Relaxed structures: Cd2Hg2SSe3

In Cd2Hg2SSe3, every Cd atom was replaced by Mg or Zn. Each began in the structure of Cd2Hg2SSe3, and the atoms and the lattice relaxed within its symmetry.

Cd2Hg2SSe3 (P3m1), relaxed in LDA+SOC (our DFT code):
{"group": "P3m1", "cell": {"a": 4.215, "c": 13.771}, "sites": [["Cd", "1b", "1/3", "2/3", 0.5075], ["Cd", "1b", "1/3", "2/3", 0.997], ["Hg", "1c", "2/3", "1/3", 0.2536], ["Hg", "1c", "2/3", "1/3", 0.742], ["S", "1b", "1/3", "2/3", 0.6891], ["Se", "1b", "1/3", "2/3", 0.1865], ["Se", "1c", "2/3", "1/3", 0.443], ["Se", "1c", "2/3", "1/3", 0.9329]]}

Cd2Hg2SSe3 (P3m1), relaxed in vdW-DF3-opt1 (Quantum ESPRESSO):
{"group": "P3m1", "cell": {"a": 4.298, "c": 14.049}, "sites": [["Cd", "1b", "1/3", "2/3", 0.5074], ["Cd", "1b", "1/3", "2/3", 0.9969], ["Hg", "1c", "2/3", "1/3", 0.2539], ["Hg", "1c", "2/3", "1/3", 0.7425], ["S", "1b", "1/3", "2/3", 0.6884], ["Se", "1b", "1/3", "2/3", 0.1858], ["Se", "1c", "2/3", "1/3", 0.4435], ["Se", "1c", "2/3", "1/3", 0.9334]]}

Cd2Hg2SSe3 (P3m1), relaxed in r2SCAN+D3(BJ) (our DFT code):
{"group": "P3m1", "cell": {"a": 4.289, "c": 13.992}, "sites": [["Cd", "1b", "1/3", "2/3", 0.5069], ["Cd", "1b", "1/3", "2/3", 0.9968], ["Hg", "1c", "2/3", "1/3", 0.2536], ["Hg", "1c", "2/3", "1/3", 0.7427], ["S", "1b", "1/3", "2/3", 0.6885], ["Se", "1b", "1/3", "2/3", 0.1862], ["Se", "1c", "2/3", "1/3", 0.4435], ["Se", "1c", "2/3", "1/3", 0.9335]]}

Cd2Hg2SSe3 (P3m1), relaxed in HISS+SOC (our DFT code):
{"group": "P3m1", "cell": {"a": 4.276, "c": 13.962}, "sites": [["Cd", "1b", "1/3", "2/3", 0.5069], ["Cd", "1b", "1/3", "2/3", 0.9972], ["Hg", "1c", "2/3", "1/3", 0.2532], ["Hg", "1c", "2/3", "1/3", 0.743], ["S", "1b", "1/3", "2/3", 0.689], ["Se", "1b", "1/3", "2/3", 0.1872], ["Se", "1c", "2/3", "1/3", 0.4423], ["Se", "1c", "2/3", "1/3", 0.9329]]}

Mg2Hg2SSe3 (P3m1), relaxed in r2SCAN (our DFT code):
{"group": "P3m1", "cell": {"a": 4.257, "c": 13.767}, "sites": [["Hg", "1c", "2/3", "1/3", 0.2554], ["Hg", "1c", "2/3", "1/3", 0.7437], ["Mg", "1b", "1/3", "2/3", 0.5055], ["Mg", "1b", "1/3", "2/3", 0.9942], ["S", "1b", "1/3", "2/3", 0.6839], ["Se", "1b", "1/3", "2/3", 0.1821], ["Se", "1c", "2/3", "1/3", 0.4488], ["Se", "1c", "2/3", "1/3", 0.9381]]}

Mg2Hg2SSe3 (P3m1), relaxed in LDA+SOC (our DFT code):
{"group": "P3m1", "cell": {"a": 4.185, "c": 13.485}, "sites": [["Hg", "1c", "2/3", "1/3", 0.2549], ["Hg", "1c", "2/3", "1/3", 0.7423], ["Mg", "1b", "1/3", "2/3", 0.5057], ["Mg", "1b", "1/3", "2/3", 0.9941], ["S", "1b", "1/3", "2/3", 0.686], ["Se", "1b", "1/3", "2/3", 0.1838], ["Se", "1c", "2/3", "1/3", 0.4481], ["Se", "1c", "2/3", "1/3", 0.9369]]}

Mg2Hg2SSe3 (P3m1), relaxed in vdW-DF3-opt1 (Quantum ESPRESSO):
{"group": "P3m1", "cell": {"a": 4.249, "c": 13.732}, "sites": [["Hg", "1c", "2/3", "1/3", 0.2557], ["Hg", "1c", "2/3", "1/3", 0.7435], ["Mg", "1b", "1/3", "2/3", 0.5054], ["Mg", "1b", "1/3", "2/3", 0.9938], ["S", "1b", "1/3", "2/3", 0.6839], ["Se", "1b", "1/3", "2/3", 0.1819], ["Se", "1c", "2/3", "1/3", 0.4493], ["Se", "1c", "2/3", "1/3", 0.9382]]}

Mg2Hg2SSe3 (P3m1), relaxed in r2SCAN+D3(BJ) (our DFT code):
{"group": "P3m1", "cell": {"a": 4.233, "c": 13.694}, "sites": [["Hg", "1c", "2/3", "1/3", 0.2556], ["Hg", "1c", "2/3", "1/3", 0.7437], ["Mg", "1b", "1/3", "2/3", 0.5054], ["Mg", "1b", "1/3", "2/3", 0.9941], ["S", "1b", "1/3", "2/3", 0.6839], ["Se", "1b", "1/3", "2/3", 0.1818], ["Se", "1c", "2/3", "1/3", 0.449], ["Se", "1c", "2/3", "1/3", 0.9382]]}

Mg2Hg2SSe3 (P3m1), relaxed in HISS+SOC (our DFT code):
{"group": "P3m1", "cell": {"a": 4.229, "c": 13.671}, "sites": [["Hg", "1c", "2/3", "1/3", 0.2548], ["Hg", "1c", "2/3", "1/3", 0.7433], ["Mg", "1b", "1/3", "2/3", 0.5059], ["Mg", "1b", "1/3", "2/3", 0.9947], ["S", "1b", "1/3", "2/3", 0.6852], ["Se", "1b", "1/3", "2/3", 0.1837], ["Se", "1c", "2/3", "1/3", 0.4473], ["Se", "1c", "2/3", "1/3", 0.9368]]}

Zn2Hg2SSe3 (P3m1), relaxed in r2SCAN (our DFT code):
{"group": "P3m1", "cell": {"a": 4.122, "c": 13.66}, "sites": [["Hg", "1c", "2/3", "1/3", 0.2584], ["Hg", "1c", "2/3", "1/3", 0.7469], ["S", "1b", "1/3", "2/3", 0.677], ["Se", "1b", "1/3", "2/3", 0.1749], ["Se", "1c", "2/3", "1/3", 0.451], ["Se", "1c", "2/3", "1/3", 0.9407], ["Zn", "1b", "1/3", "2/3", 0.5068], ["Zn", "1b", "1/3", "2/3", 0.996]]}

Zn2Hg2SSe3 (P3m1), relaxed in LDA+SOC (our DFT code):
{"group": "P3m1", "cell": {"a": 4.042, "c": 13.373}, "sites": [["Hg", "1c", "2/3", "1/3", 0.2585], ["Hg", "1c", "2/3", "1/3", 0.746], ["S", "1b", "1/3", "2/3", 0.6781], ["Se", "1b", "1/3", "2/3", 0.1756], ["Se", "1c", "2/3", "1/3", 0.4509], ["Se", "1c", "2/3", "1/3", 0.9403], ["Zn", "1b", "1/3", "2/3", 0.5068], ["Zn", "1b", "1/3", "2/3", 0.9953]]}

Zn2Hg2SSe3 (P3m1), relaxed in vdW-DF3-opt1 (Quantum ESPRESSO):
{"group": "P3m1", "cell": {"a": 4.106, "c": 13.653}, "sites": [["Hg", "1c", "2/3", "1/3", 0.2592], ["Hg", "1c", "2/3", "1/3", 0.747], ["S", "1b", "1/3", "2/3", 0.6767], ["Se", "1b", "1/3", "2/3", 0.1744], ["Se", "1c", "2/3", "1/3", 0.4512], ["Se", "1c", "2/3", "1/3", 0.9407], ["Zn", "1b", "1/3", "2/3", 0.5069], ["Zn", "1b", "1/3", "2/3", 0.9956]]}

Zn2Hg2SSe3 (P3m1), relaxed in r2SCAN+D3(BJ) (our DFT code):
{"group": "P3m1", "cell": {"a": 4.096, "c": 13.604}, "sites": [["Hg", "1c", "2/3", "1/3", 0.2588], ["Hg", "1c", "2/3", "1/3", 0.7472], ["S", "1b", "1/3", "2/3", 0.6768], ["Se", "1b", "1/3", "2/3", 0.1746], ["Se", "1c", "2/3", "1/3", 0.451], ["Se", "1c", "2/3", "1/3", 0.9407], ["Zn", "1b", "1/3", "2/3", 0.5067], ["Zn", "1b", "1/3", "2/3", 0.9959]]}

Zn2Hg2SSe3 (P3m1), relaxed in HISS+SOC (our DFT code):
{"group": "P3m1", "cell": {"a": 4.107, "c": 13.53}, "sites": [["Hg", "1c", "2/3", "1/3", 0.2571], ["Hg", "1c", "2/3", "1/3", 0.7458], ["S", "1b", "1/3", "2/3", 0.6791], ["Se", "1b", "1/3", "2/3", 0.1772], ["Se", "1c", "2/3", "1/3", 0.4498], ["Se", "1c", "2/3", "1/3", 0.9398], ["Zn", "1b", "1/3", "2/3", 0.5068], ["Zn", "1b", "1/3", "2/3", 0.9961]]}

Mg2Hg2SSe3 (P3m1), held on the lattice of Cd2Hg2SSe3, relaxed in r2SCAN (our DFT code):
{"group": "P3m1", "cell": {"a": 4.314, "c": 14.063}, "sites": [["Hg", "1c", "2/3", "1/3", 0.2554], ["Hg", "1c", "2/3", "1/3", 0.7441], ["Mg", "1b", "1/3", "2/3", 0.5059], ["Mg", "1b", "1/3", "2/3", 0.9949], ["S", "1b", "1/3", "2/3", 0.6835], ["Se", "1b", "1/3", "2/3", 0.1825], ["Se", "1c", "2/3", "1/3", 0.4479], ["Se", "1c", "2/3", "1/3", 0.9374]]}

Mg2Hg2SSe3 (P3m1), held on the lattice of Cd2Hg2SSe3, relaxed in PBEsol (VASP):
{"group": "P3m1", "cell": {"a": 4.283, "c": 13.975}, "sites": [["Hg", "1c", "2/3", "1/3", 0.2553], ["Hg", "1c", "2/3", "1/3", 0.7435], ["Mg", "1b", "1/3", "2/3", 0.5063], ["Mg", "1b", "1/3", "2/3", 0.995], ["S", "1b", "1/3", "2/3", 0.6845], ["Se", "1b", "1/3", "2/3", 0.1833], ["Se", "1c", "2/3", "1/3", 0.4473], ["Se", "1c", "2/3", "1/3", 0.9365]]}

Mg2Hg2SSe3 (P3m1), held on the lattice of Cd2Hg2SSe3, relaxed in LDA+SOC (our DFT code):
{"group": "P3m1", "cell": {"a": 4.215, "c": 13.771}, "sites": [["Hg", "1c", "2/3", "1/3", 0.2555], ["Hg", "1c", "2/3", "1/3", 0.743], ["Mg", "1b", "1/3", "2/3", 0.5065], ["Mg", "1b", "1/3", "2/3", 0.9948], ["S", "1b", "1/3", "2/3", 0.6855], ["Se", "1b", "1/3", "2/3", 0.1839], ["Se", "1c", "2/3", "1/3", 0.4467], ["Se", "1c", "2/3", "1/3", 0.9357]]}

Mg2Hg2SSe3 (P3m1), held on the lattice of Cd2Hg2SSe3, relaxed in vdW-DF3-opt1 (Quantum ESPRESSO):
{"group": "P3m1", "cell": {"a": 4.298, "c": 14.049}, "sites": [["Hg", "1c", "2/3", "1/3", 0.256], ["Hg", "1c", "2/3", "1/3", 0.744], ["Mg", "1b", "1/3", "2/3", 0.5062], ["Mg", "1b", "1/3", "2/3", 0.9947], ["S", "1b", "1/3", "2/3", 0.6834], ["Se", "1b", "1/3", "2/3", 0.1822], ["Se", "1c", "2/3", "1/3", 0.448], ["Se", "1c", "2/3", "1/3", 0.9372]]}

Mg2Hg2SSe3 (P3m1), held on the lattice of Cd2Hg2SSe3, relaxed in r2SCAN+D3(BJ) (our DFT code):
{"group": "P3m1", "cell": {"a": 4.289, "c": 13.992}, "sites": [["Hg", "1c", "2/3", "1/3", 0.2556], ["Hg", "1c", "2/3", "1/3", 0.7442], ["Mg", "1b", "1/3", "2/3", 0.5059], ["Mg", "1b", "1/3", "2/3", 0.9949], ["S", "1b", "1/3", "2/3", 0.6835], ["Se", "1b", "1/3", "2/3", 0.1822], ["Se", "1c", "2/3", "1/3", 0.448], ["Se", "1c", "2/3", "1/3", 0.9374]]}

Mg2Hg2SSe3 (P3m1), held on the lattice of Cd2Hg2SSe3, relaxed in HSE06 (our DFT code):
{"group": "P3m1", "cell": {"a": 4.315, "c": 14.065}, "sites": [["Hg", "1c", "2/3", "1/3", 0.255], ["Hg", "1c", "2/3", "1/3", 0.744], ["Mg", "1b", "1/3", "2/3", 0.5063], ["Mg", "1b", "1/3", "2/3", 0.9953], ["S", "1b", "1/3", "2/3", 0.684], ["Se", "1b", "1/3", "2/3", 0.1832], ["Se", "1c", "2/3", "1/3", 0.4472], ["Se", "1c", "2/3", "1/3", 0.9368]]}

Mg2Hg2SSe3 (P3m1), held on the lattice of Cd2Hg2SSe3, relaxed in HISS+SOC (our DFT code):
{"group": "P3m1", "cell": {"a": 4.277, "c": 13.959}, "sites": [["Hg", "1c", "2/3", "1/3", 0.255], ["Hg", "1c", "2/3", "1/3", 0.7439], ["Mg", "1b", "1/3", "2/3", 0.5064], ["Mg", "1b", "1/3", "2/3", 0.9954], ["S", "1b", "1/3", "2/3", 0.6849], ["Se", "1b", "1/3", "2/3", 0.1841], ["Se", "1c", "2/3", "1/3", 0.4463], ["Se", "1c", "2/3", "1/3", 0.9359]]}
